Relaxed structures: CdZnSi

Hydrostatic pressure was applied to CdZnSi. The atoms and the lattice relaxed at each pressure.

CdZnSi (P-6m2), at 4 GPa, relaxed in PBE (GPAW) (doubtful):
{"group": "P-6m2", "cell": {"a": 4.177, "c": 10.834}, "sites": [["Cd", "1f", "2/3", "1/3", 0.5], ["Cd", "2i", "2/3", "1/3", 0.1674], ["Si", "1c", "1/3", "2/3", 0], ["Si", "2g", 0, 0, 0.3644], ["Zn", "1a", 0, 0, 0], ["Zn", "2h", "1/3", "2/3", 0.3076]]}

CdZnSi (P-6m2), at 12 GPa, relaxed in PBE (GPAW) (doubtful):
{"group": "P-6m2", "cell": {"a": 4.104, "c": 10.276}, "sites": [["Cd", "1f", "2/3", "1/3", 0.5], ["Cd", "2i", "2/3", "1/3", 0.1671], ["Si", "1c", "1/3", "2/3", 0], ["Si", "2g", 0, 0, 0.3649], ["Zn", "1a", 0, 0, 0], ["Zn", "2h", "1/3", "2/3", 0.3033]]}
